Relaxed structures: Ga2BP3

A uniaxial stress strained Ga2BP3 along [010]. Positive strain is tensile. Indices refer to the conventional cell of the ordered crystal (Cmc21). The atoms and the rest of the lattice relaxed, so that the only stress is the imposed one.

Ga2BP3 (Cmc21), relaxed in MS0 (VASP):
{"group": "Cmc2_1", "cell": {"a": 10.875, "b": 6.275, "c": 5.939}, "sites": [["B", "4a", 0, 0.3526, 0.9956], ["Ga", "8b", 0.161, 0.1649, 0.5003], ["P", "4a", 0, 0.3658, 0.3403], ["P", "8b", 0.1473, 0.1949, 0.8927]]}

Ga2BP3 (Cmc21), -1.5% uniaxial strain along [010], relaxed in r2SCAN (our DFT code):
{"group": "Cmc2_1", "cell": {"a": 10.931, "b": 6.185, "c": 5.959}, "sites": [["B", "4a", 0, 0.3521, 0.9958], ["Ga", "8b", 0.1613, 0.1666, 0.5009], ["P", "4a", 0, 0.3644, 0.34], ["P", "8b", 0.1475, 0.1953, 0.8921]]}

Ga2BP3 (Cmc21), -1.5% uniaxial strain along [010], relaxed in PBEsol (our DFT code):
{"group": "Cmc2_1", "cell": {"a": 10.897, "b": 6.164, "c": 5.932}, "sites": [["B", "4a", 0, 0.3536, 0.9964], ["Ga", "8b", 0.1611, 0.1658, 0.5006], ["P", "4a", 0, 0.3648, 0.3386], ["P", "8b", 0.147, 0.197, 0.8929]]}

Ga2BP3 (Cmc21), -1.5% uniaxial strain along [010], relaxed in MS0 (VASP):
{"group": "Cmc2_1", "cell": {"a": 10.91, "b": 6.181, "c": 5.948}, "sites": [["B", "4a", 0, 0.3512, 0.9964], ["Ga", "8b", 0.1614, 0.1689, 0.5002], ["P", "4a", 0, 0.3662, 0.34], ["P", "8b", 0.147, 0.1935, 0.8926]]}

Ga2BP3 (Cmc21), -0.75% uniaxial strain along [010], relaxed in r2SCAN (our DFT code):
{"group": "Cmc2_1", "cell": {"a": 10.908, "b": 6.232, "c": 5.955}, "sites": [["B", "4a", 0, 0.3519, 0.9957], ["Ga", "8b", 0.1611, 0.1664, 0.5007], ["P", "4a", 0, 0.3654, 0.3402], ["P", "8b", 0.1475, 0.1944, 0.8924]]}

Ga2BP3 (Cmc21), -0.75% uniaxial strain along [010], relaxed in PBEsol (our DFT code):
{"group": "Cmc2_1", "cell": {"a": 10.872, "b": 6.211, "c": 5.927}, "sites": [["B", "4a", 0, 0.3534, 0.9963], ["Ga", "8b", 0.1609, 0.1656, 0.5003], ["P", "4a", 0, 0.3658, 0.3388], ["P", "8b", 0.147, 0.1962, 0.8931]]}

Ga2BP3 (Cmc21), -0.75% uniaxial strain along [010], relaxed in MS0 (VASP):
{"group": "Cmc2_1", "cell": {"a": 10.888, "b": 6.228, "c": 5.944}, "sites": [["B", "4a", 0, 0.3528, 0.9961], ["Ga", "8b", 0.161, 0.1653, 0.5003], ["P", "4a", 0, 0.3652, 0.3403], ["P", "8b", 0.1472, 0.1954, 0.8925]]}

Ga2BP3 (Cmc21), +0.75% uniaxial strain along [010], relaxed in r2SCAN (our DFT code):
{"group": "Cmc2_1", "cell": {"a": 10.866, "b": 6.326, "c": 5.947}, "sites": [["B", "4a", 0, 0.1485, 0.9955], ["Ga", "8b", 0.1608, 0.3339, 0.5001], ["P", "4a", 0, 0.1328, 0.3404], ["P", "8b", 0.1475, 0.3071, 0.8929]]}

Ga2BP3 (Cmc21), +0.75% uniaxial strain along [010], relaxed in PBEsol (our DFT code):
{"group": "Cmc2_1", "cell": {"a": 10.827, "b": 6.305, "c": 5.919}, "sites": [["B", "4a", 0, 0.147, 0.996], ["Ga", "8b", 0.1605, 0.3348, 0.4998], ["P", "4a", 0, 0.1322, 0.3391], ["P", "8b", 0.147, 0.3054, 0.8937]]}

Ga2BP3 (Cmc21), +0.75% uniaxial strain along [010], relaxed in MS0 (VASP):
{"group": "Cmc2_1", "cell": {"a": 10.859, "b": 6.322, "c": 5.934}, "sites": [["B", "4a", 0, 0.1477, 0.9953], ["Ga", "8b", 0.1609, 0.3347, 0.5003], ["P", "4a", 0, 0.1332, 0.3403], ["P", "8b", 0.1472, 0.3061, 0.893]]}

Ga2BP3 (Cmc21), +1.5% uniaxial strain along [010], relaxed in r2SCAN (our DFT code):
{"group": "Cmc2_1", "cell": {"a": 10.846, "b": 6.373, "c": 5.943}, "sites": [["B", "4a", 0, 0.1488, 0.9954], ["Ga", "8b", 0.1606, 0.334, 0.4999], ["P", "4a", 0, 0.1319, 0.3405], ["P", "8b", 0.1475, 0.3078, 0.8931]]}

Ga2BP3 (Cmc21), +1.5% uniaxial strain along [010], relaxed in PBEsol (our DFT code):
{"group": "Cmc2_1", "cell": {"a": 10.806, "b": 6.352, "c": 5.914}, "sites": [["B", "4a", 0, 0.1472, 0.9959], ["Ga", "8b", 0.1603, 0.335, 0.4995], ["P", "4a", 0, 0.1313, 0.3393], ["P", "8b", 0.147, 0.3061, 0.8939]]}

Ga2BP3 (Cmc21), +1.5% uniaxial strain along [010], relaxed in MS0 (VASP):
{"group": "Cmc2_1", "cell": {"a": 10.847, "b": 6.369, "c": 5.93}, "sites": [["B", "4a", 0, 0.1483, 0.995], ["Ga", "8b", 0.161, 0.3337, 0.5001], ["P", "4a", 0, 0.1321, 0.3402], ["P", "8b", 0.1471, 0.3074, 0.8932]]}

Ga2BP3 (Cmc21), +1.5% uniaxial strain along [010], other dimensions held, relaxed in r2SCAN (our DFT code):
{"group": "Cmc2_1", "cell": {"a": 10.887, "b": 6.373, "c": 5.951}, "sites": [["B", "4a", 0, 0.1488, 0.9953], ["Ga", "8b", 0.1607, 0.3339, 0.4999], ["P", "4a", 0, 0.1322, 0.3407], ["P", "8b", 0.1475, 0.3076, 0.8931]]}

Ga2BP3 (Cmc21), +1.5% uniaxial strain along [010], other dimensions held, relaxed in PBEsol (our DFT code):
{"group": "Cmc2_1", "cell": {"a": 10.849, "b": 6.352, "c": 5.923}, "sites": [["B", "4a", 0, 0.1473, 0.9958], ["Ga", "8b", 0.1604, 0.3348, 0.4995], ["P", "4a", 0, 0.1316, 0.3394], ["P", "8b", 0.1469, 0.3059, 0.8939]]}

Ga2BP3 (Cmc21), +1.5% uniaxial strain along [010], other dimensions held, relaxed in MS0 (VASP):
{"group": "Cmc2_1", "cell": {"a": 10.876, "b": 6.369, "c": 5.94}, "sites": [["B", "4a", 0, 0.1484, 0.9952], ["Ga", "8b", 0.1612, 0.3333, 0.5], ["P", "4a", 0, 0.1321, 0.3404], ["P", "8b", 0.147, 0.3074, 0.8932]]}
